Relaxed structures: Hf2PdCu2

Films of Hf2PdCu2 were cut with (100) or (101) faces. Each has the bulk's composition, and bare surfaces. Indices refer to the conventional cell of the ordered crystal (P4/mbm). The in-plane lattice was held at the bulk's, and all atoms relaxed.

The (100) surface of Hf2PdCu2 (P4/mbm), 13.6 Å film, relaxed in r2SCAN:
20
Lattice="6.8662 0 0 0 3.441 0 0 0 25.5922" pbc="T T F"
Hf 4.896 0 6.719
Cu 2.486 1.72 6.713
Pd 6.784 1.72 7.754
Cu 4.213 1.72 8.504
Hf 2.208 0 8.786
Hf 5.651 0 9.907
Cu 0.883 1.72 10.238
Pd 3.434 1.72 11.095
Cu 6.009 1.72 11.924
Hf 1.2 0 12.281
Hf 4.633 0 13.311
Cu 2.576 1.72 13.668
Pd 0.001 1.72 14.497
Cu 4.317 1.72 15.354
Hf 2.218 0 15.685
Hf 5.641 0 16.806
Cu 0.78 1.72 17.088
Pd 3.351 1.72 17.838
Hf 1.463 0 18.873
Cu 5.919 1.72 18.879

The (100) surface of Hf2PdCu2 (P4/mbm), 13.6 Å film, relaxed in PBEsol:
20
Lattice="6.807 0 0 0 3.4401 0 0 0 25.5922" pbc="T T F"
Hf 4.851 0 6.774
Cu 2.464 1.72 6.758
Pd 6.729 1.72 7.801
Cu 4.173 1.72 8.541
Hf 2.175 0 8.806
Hf 5.6 0 9.935
Cu 0.878 1.72 10.261
Pd 3.409 1.72 11.106
Cu 5.961 1.72 11.937
Hf 1.199 0 12.281
Hf 4.602 0 13.311
Cu 2.557 1.72 13.656
Pd 0.006 1.72 14.486
Cu 4.281 1.72 15.331
Hf 2.197 0 15.657
Hf 5.579 0 16.786
Cu 0.77 1.72 17.051
Pd 3.325 1.72 17.791
Hf 1.447 0 18.819
Cu 5.867 1.72 18.834

The (101) surface of Hf2PdCu2 (P4/mbm), 12.3 Å film, relaxed in r2SCAN:
40
Lattice="6.8662 0 0 0 7.6802 0 0 0 24.8201" pbc="T T F"
Cu 2.358 6.432 6.588
Hf 5.661 2.114 6.814
Cu 4.204 0.029 7.304
Pd 6.767 6.996 7.341
Hf 1 4.395 7.686
Cu 1.094 1.678 7.975
Hf 4.644 5.096 8.02
Pd 3.582 2.352 8.565
Cu 6.115 3.035 9.084
Hf 2.236 7.189 9.088
Hf 5.679 0.383 9.525
Cu 2.586 4.57 9.671
Pd 0.013 5.346 10.109
Cu 4.279 6.072 10.509
Hf 1.345 2.452 10.619
Hf 4.61 3.475 11.122
Cu 0.85 7.575 11.3
Pd 3.439 0.71 11.626
Cu 6.046 1.522 11.937
Hf 2.156 5.518 12.138
Hf 5.589 6.651 12.682
Cu 2.612 2.967 12.883
Pd 0.006 3.779 13.194
Cu 4.283 4.594 13.52
Hf 1.177 1.014 13.699
Hf 4.778 2.037 14.202
Cu 0.846 6.098 14.311
Pd 3.446 6.823 14.711
Cu 6.019 7.599 15.149
Hf 2.246 4.106 15.295
Cu 2.682 1.454 15.736
Hf 5.669 4.98 15.732
Pd 0.149 2.137 16.255
Cu 4.527 2.811 16.846
Hf 1.211 7.073 16.801
Hf 4.433 0.094 17.134
Cu 0.771 4.46 17.516
Pd 3.333 5.173 17.479
Hf 2.228 2.375 18.006
Cu 5.791 5.738 18.232

The (101) surface of Hf2PdCu2 (P4/mbm), 12.3 Å film, relaxed in PBEsol:
40
Lattice="6.807 0 0 0 7.6269 0 0 0 24.8201" pbc="T T F"
Cu 2.325 6.403 6.587
Hf 5.598 2.118 6.821
Cu 4.16 0.049 7.315
Pd 6.7 6.939 7.368
Hf 1.017 4.374 7.693
Cu 1.077 1.664 7.98
Hf 4.607 5.082 8.031
Pd 3.542 2.355 8.582
Cu 6.062 3.04 9.073
Hf 2.21 7.145 9.088
Hf 5.617 0.411 9.532
Cu 2.565 4.551 9.692
Pd 0.012 5.316 10.119
Cu 4.248 6.046 10.509
Hf 1.332 2.442 10.618
Hf 4.587 3.462 11.129
Cu 0.847 7.533 11.289
Pd 3.414 0.706 11.634
Cu 5.994 1.505 11.956
Hf 2.156 5.501 12.15
Hf 5.56 6.584 12.671
Cu 2.59 2.953 12.864
Pd 0.01 3.752 13.186
Cu 4.25 4.552 13.531
Hf 1.183 0.996 13.691
Hf 4.735 2.016 14.202
Cu 0.844 6.039 14.311
Pd 3.416 6.769 14.701
Cu 5.969 7.534 15.128
Hf 2.214 4.047 15.288
Cu 2.659 1.418 15.747
Hf 5.613 4.939 15.732
Pd 0.139 2.103 16.238
Cu 4.481 2.794 16.84
Hf 1.203 7.003 16.789
Hf 4.421 0.084 17.127
Cu 0.756 4.409 17.505
Pd 3.297 5.146 17.452
Hf 2.194 2.34 17.999
Cu 5.729 5.682 18.233
